Relaxed structures: TiSi2

The amount of Rh in TiSi2 was varied, by putting it in place of one Ti atom in cells of 48, 24 and 12 atoms. In each cell the atoms and the lattice relaxed.

TiSi2 (Fddd), relaxed in AM05 (Quantum ESPRESSO):
{"group": "Fddd", "origin": 2, "cell": {"a": 4.754, "b": 8.158, "c": 8.501}, "sites": [["Si", "16f", 0.125, 0.2886, 0.125], ["Ti", "8b", 0.125, 0.125, 0.625]]}

Rh substituting for Ti in TiSi2 (Fddd), 6.25% Rh, relaxed in r2SCAN (our DFT code):
{"group": "F222", "cell": {"a": 9.518, "b": 16.47, "c": 17.012}, "sites": [["Rh", "4c", 0.25, 0.25, 0.25], ["Si", "8f", 0, 0.0809, 0.5], ["Si", "8f", 0, 0.0819, 0], ["Si", "8i", 0.25, 0.0763, 0.25], ["Si", "8i", 0.25, 0.0809, 0.75], ["Si", "16k", 0.0046, 0.1654, 0.7518], ["Si", "16k", 0.1236, 0.2074, 0.8749], ["Si", "16k", 0.1249, 0.0454, 0.3749], ["Si", "16k", 0.1252, 0.2039, 0.3737], ["Si", "16k", 0.1253, 0.0436, 0.8756], ["Si", "16k", 0.2494, 0.1696, 0.4998], ["Ti", "4d", 0.25, 0.25, 0.75], ["Ti", "8e", 0.2496, 0, 0.5], ["Ti", "8f", 0, 0.2495, 0], ["Ti", "8g", 0, 0, 0.2496], ["Ti", "16k", 0.1229, 0.126, 0.6257], ["Ti", "16k", 0.1258, 0.1238, 0.1246]]}

Rh substituting for Ti in TiSi2 (Fddd), 6.25% Rh, relaxed in PBEsol (our DFT code):
{"group": "F222", "cell": {"a": 9.483, "b": 16.365, "c": 16.969}, "sites": [["Rh", "4c", 0.25, 0.25, 0.25], ["Si", "8f", 0, 0.0815, 0.5], ["Si", "8f", 0, 0.0825, 0], ["Si", "8i", 0.25, 0.0779, 0.25], ["Si", "8i", 0.25, 0.0813, 0.75], ["Si", "16k", 0.0047, 0.1652, 0.7517], ["Si", "16k", 0.1239, 0.2078, 0.8751], ["Si", "16k", 0.1247, 0.2044, 0.3739], ["Si", "16k", 0.125, 0.0445, 0.375], ["Si", "16k", 0.1252, 0.043, 0.8756], ["Si", "16k", 0.2494, 0.1688, 0.4998], ["Ti", "4d", 0.25, 0.25, 0.75], ["Ti", "8e", 0.2496, 0, 0.5], ["Ti", "8f", 0, 0.2495, 0], ["Ti", "8g", 0, 0, 0.2495], ["Ti", "16k", 0.123, 0.1258, 0.6257], ["Ti", "16k", 0.1258, 0.1241, 0.1246]]}

Rh substituting for Ti in TiSi2 (Fddd), 6.25% Rh, relaxed in SOGGA (VASP):
{"group": "F222", "cell": {"a": 9.449, "b": 16.27, "c": 16.949}, "sites": [["Rh", "4c", 0.25, 0.25, 0.25], ["Si", "8f", 0, 0.0816, 0.5], ["Si", "8f", 0, 0.0825, 0], ["Si", "8i", 0.25, 0.0784, 0.25], ["Si", "8i", 0.25, 0.0814, 0.75], ["Si", "16k", 0.0044, 0.1654, 0.7515], ["Si", "16k", 0.1241, 0.2077, 0.8751], ["Si", "16k", 0.1247, 0.2046, 0.374], ["Si", "16k", 0.125, 0.0444, 0.375], ["Si", "16k", 0.1251, 0.0429, 0.8755], ["Si", "16k", 0.2493, 0.1687, 0.4999], ["Ti", "4d", 0.25, 0.25, 0.75], ["Ti", "8e", 0.2497, 0, 0.5], ["Ti", "8f", 0, 0.2495, 0], ["Ti", "8g", 0, 0, 0.2496], ["Ti", "16k", 0.123, 0.1258, 0.6257], ["Ti", "16k", 0.1258, 0.1242, 0.1246]]}

Rh substituting for Ti in TiSi2 (Fddd), 6.25% Rh, relaxed in r2SCAN+SOC (our DFT code):
{"group": "F222", "cell": {"a": 9.516, "b": 16.474, "c": 17.006}, "sites": [["Rh", "4c", 0.25, 0.25, 0.25], ["Si", "8f", 0, 0.0809, 0.5], ["Si", "8f", 0, 0.082, 0], ["Si", "8i", 0.25, 0.0763, 0.25], ["Si", "8i", 0.25, 0.0809, 0.75], ["Si", "16k", 0.0045, 0.1654, 0.7518], ["Si", "16k", 0.1236, 0.2074, 0.8749], ["Si", "16k", 0.1248, 0.0454, 0.3749], ["Si", "16k", 0.1252, 0.2039, 0.3737], ["Si", "16k", 0.1253, 0.0436, 0.8756], ["Si", "16k", 0.2494, 0.1696, 0.4998], ["Ti", "4d", 0.25, 0.25, 0.75], ["Ti", "8e", 0.2496, 0, 0.5], ["Ti", "8f", 0, 0.2495, 0], ["Ti", "8g", 0, 0, 0.2495], ["Ti", "16k", 0.1229, 0.126, 0.6257], ["Ti", "16k", 0.1258, 0.1238, 0.1246]]}

Rh substituting for Ti in TiSi2 (Fddd), 6.25% Rh, relaxed in HSE06 (our DFT code):
{"group": "F222", "cell": {"a": 9.499, "b": 16.46, "c": 16.931}, "sites": [["Rh", "4b", 0, 0, 0.5], ["Si", "8f", 0, 0.1691, 0], ["Si", "8f", 0, 0.1727, 0.5], ["Si", "8i", 0.25, 0.1675, 0.25], ["Si", "8i", 0.25, 0.1686, 0.75], ["Si", "16k", 0.0007, 0.0809, 0.7498], ["Si", "16k", 0.1247, 0.207, 0.1256], ["Si", "16k", 0.1248, 0.0458, 0.6235], ["Si", "16k", 0.1252, 0.2052, 0.6249], ["Si", "16k", 0.1264, 0.0419, 0.1249], ["Si", "16k", 0.2453, 0.0853, 0.0019], ["Ti", "4a", 0, 0, 0], ["Ti", "8h", 0.25, 0.25, 0.0005], ["Ti", "8i", 0.25, 0.0006, 0.25], ["Ti", "8j", 0.0003, 0.25, 0.75], ["Ti", "16k", 0.1241, 0.1262, 0.3745], ["Ti", "16k", 0.1272, 0.1239, 0.8758]]}

Rh substituting for Ti in TiSi2 (Fddd), 12.5% Rh, relaxed in r2SCAN (our DFT code):
{"group": "I222", "cell": {"a": 8.234, "b": 8.53, "c": 9.443}, "sites": [["Rh", "2a", 0, 0, 0], ["Si", "4e", 0.1554, 0.5, 0.5], ["Si", "4f", 0.1544, 0.5, 0], ["Si", "8k", 0.0908, 0.2501, 0.626], ["Si", "8k", 0.091, 0.2474, 0.124], ["Si", "8k", 0.1693, 0.0034, 0.7473], ["Ti", "2c", 0, 0, 0.5], ["Ti", "4j", 0, 0.5, 0.2491], ["Ti", "8k", 0.2436, 0.2472, 0.3731]]}

Rh substituting for Ti in TiSi2 (Fddd), 12.5% Rh, relaxed in PBEsol (our DFT code):
{"group": "I222", "cell": {"a": 8.171, "b": 8.515, "c": 9.414}, "sites": [["Rh", "2a", 0, 0, 0], ["Si", "4e", 0.1584, 0.5, 0.5], ["Si", "4f", 0.1559, 0.5, 0], ["Si", "8k", 0.0892, 0.2503, 0.6256], ["Si", "8k", 0.0898, 0.2478, 0.1245], ["Si", "8k", 0.1697, 0.0032, 0.7467], ["Ti", "2c", 0, 0, 0.5], ["Ti", "4j", 0, 0.5, 0.2492], ["Ti", "8k", 0.2443, 0.2474, 0.3731]]}

Rh substituting for Ti in TiSi2 (Fddd), 12.5% Rh, relaxed in SOGGA (VASP):
{"group": "I222", "cell": {"a": 8.12, "b": 8.506, "c": 9.382}, "sites": [["Rh", "2a", 0, 0, 0], ["Si", "4e", 0.1594, 0.5, 0.5], ["Si", "4f", 0.1565, 0.5, 0], ["Si", "8k", 0.0891, 0.2504, 0.6255], ["Si", "8k", 0.0893, 0.2481, 0.1245], ["Si", "8k", 0.1693, 0.003, 0.7469], ["Ti", "2c", 0, 0, 0.5], ["Ti", "4j", 0, 0.5, 0.2494], ["Ti", "8k", 0.2446, 0.2475, 0.3731]]}

Rh substituting for Ti in TiSi2 (Fddd), 12.5% Rh, relaxed in r2SCAN+SOC (our DFT code):
{"group": "I222", "cell": {"a": 8.235, "b": 8.53, "c": 9.441}, "sites": [["Rh", "2a", 0, 0, 0], ["Si", "4e", 0.1553, 0.5, 0.5], ["Si", "4f", 0.1544, 0.5, 0], ["Si", "8k", 0.0908, 0.2501, 0.626], ["Si", "8k", 0.0911, 0.2475, 0.1239], ["Si", "8k", 0.1693, 0.0034, 0.7473], ["Ti", "2c", 0, 0, 0.5], ["Ti", "4j", 0, 0.5, 0.2491], ["Ti", "8k", 0.2436, 0.2472, 0.3731]]}

Rh substituting for Ti in TiSi2 (Fddd), 12.5% Rh, relaxed in HSE06 (our DFT code):
{"group": "I222", "cell": {"a": 8.235, "b": 8.487, "c": 9.424}, "sites": [["Rh", "2a", 0, 0, 0], ["Si", "4e", 0.1559, 0.5, 0.5], ["Si", "4f", 0.1544, 0.5, 0], ["Si", "8k", 0.0897, 0.2502, 0.6262], ["Si", "8k", 0.0907, 0.247, 0.1242], ["Si", "8k", 0.1709, 0.0039, 0.7475], ["Ti", "2c", 0, 0, 0.5], ["Ti", "4j", 0, 0.5, 0.249], ["Ti", "8k", 0.2429, 0.2467, 0.3729]]}

Rh substituting for Ti in TiSi2 (Fddd), 25% Rh, relaxed in r2SCAN (our DFT code):
{"group": "C222", "cell": {"a": 8.343, "b": 8.506, "c": 4.652}, "sites": [["Rh", "2d", 0, 0, 0.5], ["Si", "4e", 0.1754, 0, 0], ["Si", "4f", 0.1453, 0.5, 0.5], ["Si", "8l", 0.0947, 0.2475, 0.7485], ["Ti", "2b", 0, 0.5, 0], ["Ti", "4k", 0.25, 0.25, 0.2414]]}

Rh substituting for Ti in TiSi2 (Fddd), 25% Rh, relaxed in PBEsol (our DFT code):
{"group": "C222", "cell": {"a": 8.241, "b": 8.511, "c": 4.641}, "sites": [["Rh", "2d", 0, 0, 0.5], ["Si", "4e", 0.1746, 0, 0], ["Si", "4f", 0.1485, 0.5, 0.5], ["Si", "8l", 0.093, 0.2481, 0.7489], ["Ti", "2b", 0, 0.5, 0], ["Ti", "4k", 0.25, 0.25, 0.2409]]}

Rh substituting for Ti in TiSi2 (Fddd), 25% Rh, relaxed in AM05 (Quantum ESPRESSO):
{"group": "C222", "cell": {"a": 8.185, "b": 8.529, "c": 4.638}, "sites": [["Rh", "2d", 0, 0, 0.5], ["Si", "4e", 0.1739, 0, 0], ["Si", "4f", 0.1502, 0.5, 0.5], ["Si", "8l", 0.0921, 0.2485, 0.7485], ["Ti", "2b", 0, 0.5, 0], ["Ti", "4k", 0.25, 0.25, 0.2409]]}

Rh substituting for Ti in TiSi2 (Fddd), 25% Rh, relaxed in SOGGA (VASP):
{"group": "C222", "cell": {"a": 8.164, "b": 8.512, "c": 4.628}, "sites": [["Rh", "2d", 0, 0, 0.5], ["Si", "4e", 0.1738, 0, 0], ["Si", "4f", 0.1503, 0.5, 0.5], ["Si", "8l", 0.0922, 0.2485, 0.7487], ["Ti", "2b", 0, 0.5, 0], ["Ti", "4k", 0.25, 0.25, 0.2408]]}

Rh substituting for Ti in TiSi2 (Fddd), 25% Rh, relaxed in r2SCAN+SOC (our DFT code):
{"group": "C222", "cell": {"a": 8.343, "b": 8.506, "c": 4.652}, "sites": [["Rh", "2d", 0, 0, 0.5], ["Si", "4e", 0.1754, 0, 0], ["Si", "4f", 0.1454, 0.5, 0.5], ["Si", "8l", 0.0948, 0.2475, 0.7485], ["Ti", "2b", 0, 0.5, 0], ["Ti", "4k", 0.25, 0.25, 0.2414]]}

Rh substituting for Ti in TiSi2 (Fddd), 25% Rh, relaxed in HSE06 (our DFT code):
{"group": "C222", "cell": {"a": 8.36, "b": 8.46, "c": 4.637}, "sites": [["Rh", "2d", 0, 0, 0.5], ["Si", "4e", 0.1759, 0, 0], ["Si", "4f", 0.1444, 0.5, 0.5], ["Si", "8l", 0.0946, 0.247, 0.7486], ["Ti", "2b", 0, 0.5, 0], ["Ti", "4k", 0.25, 0.25, 0.2415]]}
